Relaxed structures: K3RbAg2Bi2

In K3RbAg2Bi2, a fraction x of the K atoms was replaced by Na. Every composition used one cell of 8 atoms with 3 of these sites, and the atoms and the lattice relaxed.

K3RbAg2Bi2 (Pm), relaxed in r2SCAN (our DFT code):
{"group": "Pm", "cell": {"a": 6.719, "b": 6.428, "c": 7.023, "beta": 103.76}, "sites": [["Ag", "2c", 0.8281, 0.2495, 0.4771], ["Bi", "1a", 0.5648, 0, 0.205], ["Bi", "1b", 0.0864, 0.5, 0.7526], ["K", "1a", 0.0038, 0, 0.9849], ["K", "1a", 0.3535, 0, 0.6486], ["K", "1b", 0.6449, 0.5, 0.9672], ["Rb", "1b", 0.2938, 0.5, 0.3048]]}

K3RbAg2Bi2 (Pm), relaxed in LDA (GPAW):
{"group": "Pm", "cell": {"a": 6.493, "b": 6.178, "c": 6.799, "beta": 104.06}, "sites": [["Ag", "2c", 0.8282, 0.2492, 0.477], ["Bi", "1a", 0.5589, 0, 0.1993], ["Bi", "1b", 0.0921, 0.5, 0.7578], ["K", "1a", 0.0007, 0, 0.9837], ["K", "1a", 0.3537, 0, 0.6465], ["K", "1b", 0.6483, 0.5, 0.9691], ["Rb", "1b", 0.2931, 0.5, 0.307]]}

K3RbAg2Bi2 (Pm), relaxed in r2SCAN+D3(BJ)-ATM (our DFT code):
{"group": "Pm", "cell": {"a": 6.655, "b": 6.354, "c": 6.962, "beta": 103.5}, "sites": [["Ag", "2c", 0.828, 0.2494, 0.477], ["Bi", "1a", 0.5621, 0, 0.2027], ["Bi", "1b", 0.0888, 0.5, 0.7546], ["K", "1a", 0.0037, 0, 0.9864], ["K", "1a", 0.3558, 0, 0.6495], ["K", "1b", 0.645, 0.5, 0.9658], ["Rb", "1b", 0.2919, 0.5, 0.3043]]}

K3RbAg2Bi2 (Pm), relaxed in BLYP (SIESTA):
{"group": "Pm", "cell": {"a": 6.886, "b": 6.639, "c": 7.067, "beta": 103.3}, "sites": [["Ag", "2c", 0.8287, 0.246, 0.4782], ["Bi", "1a", 0.5579, 0, 0.2008], ["Bi", "1b", 0.0906, 0.5, 0.7551], ["K", "1a", 0.3499, 0, 0.6449], ["K", "1a", 0.9951, 0, 0.9883], ["K", "1b", 0.6528, 0.5, 0.9633], ["Rb", "1b", 0.2997, 0.5, 0.3084]]}

K2NaRbAg2Bi2 (Pm), relaxed in PBEsol (our DFT code):
{"group": "Pm", "cell": {"a": 6.403, "b": 6.125, "c": 7.069, "beta": 103.51}, "sites": [["Ag", "2c", 0.8226, 0.2522, 0.4871], ["Bi", "1a", 0.5801, 0, 0.1932], ["Bi", "1b", 0.0929, 0.5, 0.7682], ["K", "1a", 0.3674, 0, 0.645], ["K", "1b", 0.65, 0.5, 0.9741], ["Na", "1a", 0.9984, 0, 0.9613], ["Rb", "1b", 0.2693, 0.5, 0.3012]]}

K2NaRbAg2Bi2 (Pm), relaxed in LDA (GPAW):
{"group": "Pm", "cell": {"a": 6.218, "b": 5.975, "c": 6.959, "beta": 103.45}, "sites": [["Ag", "2c", 0.8211, 0.2519, 0.4871], ["Bi", "1a", 0.5776, 0, 0.1893], ["Bi", "1b", 0.0948, 0.5, 0.7703], ["K", "1a", 0.3709, 0, 0.6447], ["K", "1b", 0.6499, 0.5, 0.976], ["Na", "1a", 0.0016, 0, 0.9608], ["Rb", "1b", 0.2664, 0.5, 0.3018]]}

K2NaRbAg2Bi2 (Pm), relaxed in r2SCAN+D3(BJ)-ATM (our DFT code):
{"group": "Pm", "cell": {"a": 6.352, "b": 6.122, "c": 7.136, "beta": 102.77}, "sites": [["Ag", "2c", 0.8213, 0.2524, 0.4865], ["Bi", "1a", 0.5821, 0, 0.1919], ["Bi", "1b", 0.0911, 0.5, 0.7676], ["K", "1a", 0.3723, 0, 0.6465], ["K", "1b", 0.645, 0.5, 0.9726], ["Na", "1a", 0.0061, 0, 0.9666], ["Rb", "1b", 0.2642, 0.5, 0.2988]]}

K2NaRbAg2Bi2 (Pm), relaxed in BLYP (SIESTA):
{"group": "Pm", "cell": {"a": 6.786, "b": 6.34, "c": 7.131, "beta": 101.6}, "sites": [["Ag", "2c", 0.8299, 0.2508, 0.4933], ["Bi", "1a", 0.5859, 0, 0.1993], ["Bi", "1b", 0.0999, 0.5, 0.7726], ["K", "1a", 0.3588, 0, 0.6474], ["K", "1b", 0.6577, 0.5, 0.9706], ["Na", "1a", 0.9636, 0, 0.9399], ["Rb", "1b", 0.2775, 0.5, 0.3008]]}

KNa2RbAg2Bi2 (Pm), relaxed in PBEsol (our DFT code):
{"group": "Pm", "cell": {"a": 6.46, "b": 6.122, "c": 6.669, "beta": 103.52}, "sites": [["Ag", "2c", 0.8397, 0.2473, 0.467], ["Bi", "1a", 0.5447, 0, 0.1937], ["Bi", "1b", 0.0958, 0.5, 0.7687], ["K", "1a", 0.9873, 0, 0.9854], ["Na", "1a", 0.3409, 0, 0.6493], ["Na", "1b", 0.6513, 0.5, 0.9684], ["Rb", "1b", 0.3038, 0.5, 0.3178]]}

Na3RbAg2Bi2 (Pm), relaxed in r2SCAN (our DFT code):
{"group": "Pm", "cell": {"a": 6.053, "b": 5.885, "c": 7.06, "beta": 101.32}, "sites": [["Ag", "2c", 0.8249, 0.2466, 0.4897], ["Bi", "1a", 0.5746, 0, 0.1829], ["Bi", "1b", 0.1001, 0.5, 0.7779], ["Na", "1a", 0.0059, 0, 0.9678], ["Na", "1a", 0.365, 0, 0.646], ["Na", "1b", 0.6481, 0.5, 0.9632], ["Rb", "1b", 0.2596, 0.5, 0.3]]}

Na3RbAg2Bi2 (Pm), relaxed in LDA (GPAW):
{"group": "Pm", "cell": {"a": 5.905, "b": 5.743, "c": 6.812, "beta": 102.25}, "sites": [["Ag", "2c", 0.8256, 0.2467, 0.4867], ["Bi", "1a", 0.5647, 0, 0.1759], ["Bi", "1b", 0.1036, 0.5, 0.7826], ["Na", "1a", 0.3674, 0, 0.6473], ["Na", "1a", 0.9971, 0, 0.9623], ["Na", "1b", 0.654, 0.5, 0.9693], ["Rb", "1b", 0.2652, 0.5, 0.3064]]}

Na3RbAg2Bi2 (Pm), relaxed in BLYP (SIESTA):
{"group": "Pm", "cell": {"a": 6.073, "b": 6.017, "c": 7.372, "beta": 98.91}, "sites": [["Ag", "2c", 0.8233, 0.2445, 0.5171], ["Bi", "1a", 0.5934, 0, 0.2058], ["Bi", "1b", 0.1192, 0.5, 0.7838], ["Na", "1a", 0.0081, 0, 0.9605], ["Na", "1a", 0.3337, 0, 0.5983], ["Na", "1b", 0.6537, 0.5, 0.9432], ["Rb", "1b", 0.2487, 0.5, 0.2915]]}
